Relaxed structures: CsH

Shear strain was applied to CsH between [110] and [001]. The strain is the decrease of the right angle between them, in hundredths of a radian. Only the atoms relaxed in the strained cells.

CsH (Pm-3m), +0.75% shear strain between [110] and [001], relaxed in PBE (VASP):
{"group": "C2/m", "cell": {"a": 5.457, "b": 5.457, "c": 3.858, "beta": 90.43}, "sites": [["Cs", "2a", 0, 0, 0], ["H", "2d", 0, 0.5, 0.5]]}

CsH (Pm-3m), +1.5% shear strain between [110] and [001], relaxed in PBE (VASP):
{"group": "C2/m", "cell": {"a": 5.457, "b": 5.457, "c": 3.859, "beta": 90.86}, "sites": [["Cs", "2a", 0, 0, 0], ["H", "2d", 0, 0.5, 0.5]]}

CsH (Pm-3m), +2.25% shear strain between [110] and [001], relaxed in PBE (VASP):
{"group": "C2/m", "cell": {"a": 5.457, "b": 5.457, "c": 3.859, "beta": 91.29}, "sites": [["Cs", "2a", 0, 0, 0], ["H", "2d", 0, 0.5, 0.5]]}
